Relaxed structures: Sr2LaTaO6

In Sr2LaTaO6, one La atom in 4 was replaced by Ca, Sc or Ba. All runs used one cell of 40 atoms, in which the atoms and the lattice relaxed.

Sr2LaTaO6 (P21/c), relaxed in r2SCAN+D3(BJ):
{"group": "P2_1/c", "cell": {"a": 5.871, "b": 6.053, "c": 10.222, "beta": 124.75}, "sites": [["La", "2a", 0, 0, 0], ["O", "4e", 0.1737, 0.0418, 0.2749], ["O", "4e", 0.2737, 0.6821, 0.0483], ["O", "4e", 0.3839, 0.2278, 0.0604], ["Sr", "4e", 0.2607, 0.0473, 0.7476], ["Ta", "2d", 0.5, 0, 0.5]]}

Ca substituting for La in Sr2LaTaO6 (P21/c), 1 in 4, spin-polarized, relaxed in r2SCAN:
{"group": "P-1", "cell": {"a": 8.43, "b": 8.431, "c": 10.213, "alpha": 113.58, "beta": 113.36, "gamma": 91.71}, "sites": [["Ca", "1f", 0.5, 0, 0.5], ["La", "1g", 0, 0.5, 0.5], ["La", "2i", 0.2518, 0.2525, 0.9982], ["O", "2i", 0.0526, 0.8264, 0.057], ["O", "2i", 0.0561, 0.6074, 0.7742], ["O", "2i", 0.0743, 0.8072, 0.5644], ["O", "2i", 0.1405, 0.1876, 0.7251], ["O", "2i", 0.2095, 0.019, 0.458], ["O", "2i", 0.231, 0.5477, 0.0502], ["O", "2i", 0.2749, 0.9549, 0.952], ["O", "2i", 0.2938, 0.4781, 0.5462], ["O", "2i", 0.357, 0.3218, 0.2724], ["O", "2i", 0.4242, 0.8923, 0.2261], ["O", "2i", 0.4317, 0.7021, 0.4501], ["O", "2i", 0.4377, 0.6679, 0.9326], ["Sr", "2i", 0.1057, 0.1417, 0.2575], ["Sr", "2i", 0.1204, 0.664, 0.2557], ["Sr", "2i", 0.3961, 0.849, 0.7462], ["Sr", "2i", 0.4054, 0.3449, 0.7355], ["Ta", "1b", 0, 0, 0.5], ["Ta", "1h", 0.5, 0.5, 0.5], ["Ta", "2i", 0.2519, 0.7511, 0.9997]]}

Ca substituting for La in Sr2LaTaO6 (P21/c), 1 in 4, spin-polarized, relaxed in PBEsol:
{"group": "P-1", "cell": {"a": 8.38, "b": 8.383, "c": 10.152, "alpha": 113.54, "beta": 113.34, "gamma": 91.82}, "sites": [["Ca", "1f", 0.5, 0, 0.5], ["La", "1g", 0, 0.5, 0.5], ["La", "2i", 0.2514, 0.2523, 0.9981], ["O", "2i", 0.0526, 0.8274, 0.0589], ["O", "2i", 0.0549, 0.6062, 0.7733], ["O", "2i", 0.0757, 0.8074, 0.5661], ["O", "2i", 0.1412, 0.1899, 0.7257], ["O", "2i", 0.2099, 0.0193, 0.4572], ["O", "2i", 0.2311, 0.547, 0.051], ["O", "2i", 0.2749, 0.9554, 0.951], ["O", "2i", 0.2934, 0.4773, 0.547], ["O", "2i", 0.3562, 0.3194, 0.2716], ["O", "2i", 0.4262, 0.8928, 0.2267], ["O", "2i", 0.4301, 0.7019, 0.4487], ["O", "2i", 0.4385, 0.6674, 0.9317], ["Sr", "2i", 0.1047, 0.142, 0.2577], ["Sr", "2i", 0.1198, 0.6643, 0.255], ["Sr", "2i", 0.3971, 0.8488, 0.7472], ["Sr", "2i", 0.4065, 0.345, 0.736], ["Ta", "1b", 0, 0, 0.5], ["Ta", "1h", 0.5, 0.5, 0.5], ["Ta", "2i", 0.251, 0.7506, 0.9989]]}

Ca substituting for La in Sr2LaTaO6 (P21/c), 1 in 4, spin-polarized, relaxed in r2SCAN+D3(BJ):
{"group": "P-1", "cell": {"a": 8.406, "b": 8.407, "c": 10.177, "alpha": 113.35, "beta": 113.61, "gamma": 91.74}, "sites": [["Ca", "1f", 0.5, 0, 0.5], ["La", "1g", 0, 0.5, 0.5], ["La", "2i", 0.2474, 0.2477, 0.0019], ["O", "2i", 0.0218, 0.2061, 0.4534], ["O", "2i", 0.0476, 0.7304, 0.0499], ["O", "2i", 0.1071, 0.5545, 0.7735], ["O", "2i", 0.1667, 0.9368, 0.9311], ["O", "2i", 0.1787, 0.1436, 0.7279], ["O", "2i", 0.2024, 0.9315, 0.4501], ["O", "2i", 0.3075, 0.5748, 0.5652], ["O", "2i", 0.3112, 0.3593, 0.2749], ["O", "2i", 0.3265, 0.5518, 0.0558], ["O", "2i", 0.3928, 0.9243, 0.2263], ["O", "2i", 0.4549, 0.7755, 0.9515], ["O", "2i", 0.4812, 0.2903, 0.5425], ["Sr", "2i", 0.1555, 0.0945, 0.265], ["Sr", "2i", 0.1641, 0.6203, 0.2555], ["Sr", "2i", 0.3481, 0.8963, 0.7457], ["Sr", "2i", 0.3584, 0.3945, 0.7429], ["Ta", "1b", 0, 0, 0.5], ["Ta", "1h", 0.5, 0.5, 0.5], ["Ta", "2i", 0.2515, 0.7524, 0.9999]]}

Sc substituting for La in Sr2LaTaO6 (P21/c), 1 in 4, relaxed in r2SCAN:
{"group": "P-1", "cell": {"a": 8.31, "b": 8.408, "c": 10.163, "alpha": 113.6, "beta": 113.59, "gamma": 91.06}, "sites": [["La", "1g", 0, 0.5, 0.5], ["La", "2i", 0.2545, 0.2579, 0.0163], ["O", "2i", 0.0115, 0.207, 0.4545], ["O", "2i", 0.0494, 0.7343, 0.0575], ["O", "2i", 0.1157, 0.5652, 0.7804], ["O", "2i", 0.1531, 0.1468, 0.7315], ["O", "2i", 0.1763, 0.9534, 0.9626], ["O", "2i", 0.2274, 0.9579, 0.4727], ["O", "2i", 0.2943, 0.3693, 0.2842], ["O", "2i", 0.3227, 0.573, 0.5887], ["O", "2i", 0.3319, 0.5546, 0.0665], ["O", "2i", 0.4, 0.9175, 0.2519], ["O", "2i", 0.4666, 0.7988, 0.9784], ["O", "2i", 0.4932, 0.2763, 0.5335], ["Sc", "1f", 0.5, 0, 0.5], ["Sr", "2i", 0.1438, 0.0853, 0.2517], ["Sr", "2i", 0.1586, 0.6354, 0.2637], ["Sr", "2i", 0.3569, 0.3662, 0.7313], ["Sr", "2i", 0.3591, 0.9052, 0.7535], ["Ta", "1b", 0, 0, 0.5], ["Ta", "1h", 0.5, 0.5, 0.5], ["Ta", "2i", 0.2505, 0.7449, 0.0015]]}

Sc substituting for La in Sr2LaTaO6 (P21/c), 1 in 4, relaxed in PBEsol:
{"group": "P-1", "cell": {"a": 8.264, "b": 8.361, "c": 10.102, "alpha": 113.52, "beta": 113.57, "gamma": 91.19}, "sites": [["La", "1g", 0, 0.5, 0.5], ["La", "2i", 0.2543, 0.2575, 0.0158], ["O", "2i", 0.0138, 0.2074, 0.4537], ["O", "2i", 0.0493, 0.7359, 0.0594], ["O", "2i", 0.1148, 0.5626, 0.7796], ["O", "2i", 0.1569, 0.1468, 0.7323], ["O", "2i", 0.1747, 0.9535, 0.9607], ["O", "2i", 0.2269, 0.955, 0.4707], ["O", "2i", 0.2933, 0.3682, 0.283], ["O", "2i", 0.3215, 0.5742, 0.5887], ["O", "2i", 0.3325, 0.5552, 0.069], ["O", "2i", 0.401, 0.9193, 0.2519], ["O", "2i", 0.4668, 0.7996, 0.9772], ["O", "2i", 0.4923, 0.2761, 0.5343], ["Sc", "1f", 0.5, 0, 0.5], ["Sr", "2i", 0.1447, 0.0849, 0.252], ["Sr", "2i", 0.1605, 0.6346, 0.2634], ["Sr", "2i", 0.3562, 0.3673, 0.7305], ["Sr", "2i", 0.358, 0.9059, 0.7538], ["Ta", "1b", 0, 0, 0.5], ["Ta", "1h", 0.5, 0.5, 0.5], ["Ta", "2i", 0.2505, 0.7451, 0.0014]]}

Sc substituting for La in Sr2LaTaO6 (P21/c), 1 in 4, relaxed in r2SCAN+D3(BJ):
{"group": "P-1", "cell": {"a": 8.276, "b": 8.389, "c": 10.126, "alpha": 113.68, "beta": 113.58, "gamma": 91.06}, "sites": [["La", "1g", 0, 0.5, 0.5], ["La", "2i", 0.2559, 0.2586, 0.019], ["O", "2i", 0.0111, 0.2072, 0.4545], ["O", "2i", 0.0486, 0.7333, 0.0568], ["O", "2i", 0.116, 0.5639, 0.7797], ["O", "2i", 0.1514, 0.1475, 0.7326], ["O", "2i", 0.1754, 0.9529, 0.9616], ["O", "2i", 0.2284, 0.9591, 0.4739], ["O", "2i", 0.2901, 0.3701, 0.2855], ["O", "2i", 0.3256, 0.5747, 0.5929], ["O", "2i", 0.3325, 0.5539, 0.0658], ["O", "2i", 0.3997, 0.9172, 0.2515], ["O", "2i", 0.4671, 0.8002, 0.9789], ["O", "2i", 0.4938, 0.2761, 0.5336], ["Sc", "1f", 0.5, 0, 0.5], ["Sr", "2i", 0.1429, 0.0845, 0.2517], ["Sr", "2i", 0.1568, 0.636, 0.2637], ["Sr", "2i", 0.3562, 0.3655, 0.7317], ["Sr", "2i", 0.3582, 0.9058, 0.754], ["Ta", "1b", 0, 0, 0.5], ["Ta", "1h", 0.5, 0.5, 0.5], ["Ta", "2i", 0.2505, 0.7447, 0.0014]]}

Ba substituting for La in Sr2LaTaO6 (P21/c), 1 in 4, spin-polarized, relaxed in r2SCAN:
{"group": "P-1", "cell": {"a": 8.489, "b": 8.506, "c": 10.308, "alpha": 113.19, "beta": 113.27, "gamma": 92.41}, "sites": [["Ba", "1f", 0.5, 0, 0.5], ["La", "1g", 0, 0.5, 0.5], ["La", "2i", 0.2429, 0.2454, 0.9879], ["O", "2i", 0.0067, 0.3171, 0.0524], ["O", "2i", 0.0074, 0.0818, 0.715], ["O", "2i", 0.0649, 0.2513, 0.5466], ["O", "2i", 0.1604, 0.7071, 0.7699], ["O", "2i", 0.2333, 0.0001, 0.0564], ["O", "2i", 0.2532, 0.4873, 0.9226], ["O", "2i", 0.2559, 0.0044, 0.5959], ["O", "2i", 0.2583, 0.5472, 0.4619], ["O", "2i", 0.3285, 0.7668, 0.2082], ["O", "2i", 0.408, 0.2633, 0.4635], ["O", "2i", 0.4344, 0.4058, 0.2671], ["O", "2i", 0.4947, 0.8161, 0.032], ["Sr", "2i", 0.0977, 0.6326, 0.2478], ["Sr", "2i", 0.1111, 0.1624, 0.2481], ["Sr", "2i", 0.3886, 0.3475, 0.7354], ["Sr", "2i", 0.4118, 0.8556, 0.7608], ["Ta", "1b", 0, 0, 0.5], ["Ta", "1h", 0.5, 0.5, 0.5], ["Ta", "2i", 0.2489, 0.7458, 0.9973]]}

Ba substituting for La in Sr2LaTaO6 (P21/c), 1 in 4, spin-polarized, relaxed in PBEsol:
{"group": "P-1", "cell": {"a": 8.442, "b": 8.449, "c": 10.245, "alpha": 113.18, "beta": 113.27, "gamma": 92.46}, "sites": [["Ba", "1f", 0.5, 0, 0.5], ["La", "1g", 0, 0.5, 0.5], ["La", "2i", 0.2431, 0.2455, 0.9886], ["O", "2i", 0.0082, 0.3181, 0.0542], ["O", "2i", 0.0102, 0.0824, 0.7175], ["O", "2i", 0.0665, 0.2529, 0.5474], ["O", "2i", 0.1612, 0.7087, 0.7693], ["O", "2i", 0.2334, 0.0019, 0.058], ["O", "2i", 0.2529, 0.486, 0.9213], ["O", "2i", 0.2554, 0.5434, 0.4583], ["O", "2i", 0.2568, 0.0025, 0.5937], ["O", "2i", 0.3285, 0.7658, 0.2093], ["O", "2i", 0.4086, 0.2607, 0.4621], ["O", "2i", 0.4379, 0.4062, 0.2672], ["O", "2i", 0.4961, 0.8176, 0.0333], ["Sr", "2i", 0.0965, 0.634, 0.2483], ["Sr", "2i", 0.1103, 0.1628, 0.2488], ["Sr", "2i", 0.3881, 0.3458, 0.7352], ["Sr", "2i", 0.412, 0.8564, 0.7608], ["Ta", "1b", 0, 0, 0.5], ["Ta", "1h", 0.5, 0.5, 0.5], ["Ta", "2i", 0.2488, 0.7458, 0.9973]]}

Ba substituting for La in Sr2LaTaO6 (P21/c), 1 in 4, spin-polarized, relaxed in r2SCAN+D3(BJ):
{"group": "P-1", "cell": {"a": 8.463, "b": 8.482, "c": 10.27, "alpha": 113.2, "beta": 113.24, "gamma": 92.43}, "sites": [["Ba", "1f", 0.5, 0, 0.5], ["La", "1g", 0, 0.5, 0.5], ["La", "2i", 0.242, 0.2442, 0.9863], ["O", "2i", 0.005, 0.0811, 0.7145], ["O", "2i", 0.0069, 0.3177, 0.0524], ["O", "2i", 0.0653, 0.2519, 0.5476], ["O", "2i", 0.1607, 0.7077, 0.7699], ["O", "2i", 0.2327, 0.0003, 0.0568], ["O", "2i", 0.2538, 0.4871, 0.9226], ["O", "2i", 0.2565, 0.005, 0.5975], ["O", "2i", 0.2587, 0.5483, 0.4627], ["O", "2i", 0.329, 0.7667, 0.2088], ["O", "2i", 0.4075, 0.2631, 0.4638], ["O", "2i", 0.433, 0.4053, 0.2664], ["O", "2i", 0.495, 0.8168, 0.0321], ["Sr", "2i", 0.0982, 0.6328, 0.2481], ["Sr", "2i", 0.1113, 0.1632, 0.248], ["Sr", "2i", 0.3895, 0.3484, 0.7361], ["Sr", "2i", 0.4127, 0.8552, 0.7607], ["Ta", "1b", 0, 0, 0.5], ["Ta", "1h", 0.5, 0.5, 0.5], ["Ta", "2i", 0.2489, 0.7459, 0.9974]]}
